Ba3CdP2O (P4/mmm)

This crystal was derived from Ba3ZnP2O (P4/mmm; itself made from Ba3ZnN2O by substitution) by replacing Zn by Cd.

Method
The geometry is from PBE (GPAW, 800 eV cutoff) under symmetry constraints. Single-point runs followed with the hybrid PBE0 (VASP). Values from the machine-learned potential SevenNet-l3i5 follow a separate relaxation.

Computing times, on virtual CPUs of a shared server
Method | k-points | One run
PBE (GPAW) | 6×6×3 | 2.7 min on 2 CPUs
PBE0 (VASP) | 3×3×2 | not given
SevenNet-l3i5 | n/a | under 1 s on 1 CPU
One run is the wall time to compute the 7-atom cell from scratch, at fixed geometry with those k-points, plus any analysis of its bands, orbitals and charges, which differs between methods.

A machine-learned potential finds that this structure, once disturbed, distorts and gains at least 40 meV per atom. The PBE0 k-mesh misses a band edge, which was reached by a step of 0.32 eV along the PBE bands. The formation energy's elemental references include orthorhombic P.

Properties
Property | Method and value
Band gap (eV) | PBE gives 0.58, PBE0 gives 1.96
Formation energy (eV/atom) | PBE gives −1.215, SevenNet-l3i5 gives −1.240
Volume per atom (Å³) | PBE gives 33.00, SevenNet-l3i5 gives 32.71
Bulk modulus (GPa) | SevenNet-l3i5 gives 31
Harmonic-mean hole mass (m_e) | PBE gives 0.33
Highest TO phonon at Γ (cm⁻¹) | SevenNet-l3i5 gives 289

In PBE the gap is nearly direct; the valence edge is mainly P p; the conduction edge is mainly Ba d. mBJ in the program VASP has no result, as it failed a test of convergence.

Stability
At 0 K, PBE in the program VASP finds it unstable, with imaginary vibration at the zone centre (down to 119i cm⁻¹).

Structure
The crystal is tetragonal (P4/mmm). Its primitive cell in extended XYZ format, in Å:
7
Lattice="4.6076 0 0 0 4.6076 0 0 0 10.8814" pbc="T T T"
O 0 0 5.441
P 2.304 2.304 8.479
P 2.304 2.304 2.402
Cd 2.304 2.304 0
Ba 0 0 2.82
Ba 0 0 8.062
Ba 2.304 2.304 5.441